Relaxed structures: CoCl2

Sheets with different numbers of (0001) layers were taken from layered CoCl2, stacked as in the bulk. Each sheet stands free in vacuum, and its atoms and in-plane lattice relaxed.

A sheet of CoCl2 (R-3m), 3 layers, spin-polarized, relaxed in rVV10:
9
Lattice="3.5601 0 0 -1.7801 3.0831 0 0 0 27.0481" pbc="T T F"
Cl 1.78 1.028 6.479
Co 0 0 7.824
Cl 0 2.055 9.166
Cl 0 0 12.182
Co 0 2.055 13.524
Cl 1.78 1.028 14.866
Cl 0 2.055 17.882
Co 1.78 1.028 19.224
Cl 0 0 20.569

A sheet of CoCl2 (R-3m), 5 layers, spin-polarized, relaxed in rVV10:
15
Lattice="3.5606 0 0 -1.7803 3.0836 0 0 0 38.4149" pbc="T T F"
Cl 1.78 1.028 6.476
Co 0 0 7.821
Cl 0 2.056 9.163
Cl 0 0 12.178
Co 0 2.056 13.52
Cl 1.78 1.028 14.861
Cl 0 2.056 17.866
Co 1.78 1.028 19.207
Cl 0 0 20.549
Cl 1.78 1.028 23.554
Co 0 0 24.895
Cl 0 2.056 26.237
Cl 0 0 29.252
Co 0 2.056 30.593
Cl 1.78 1.028 31.938
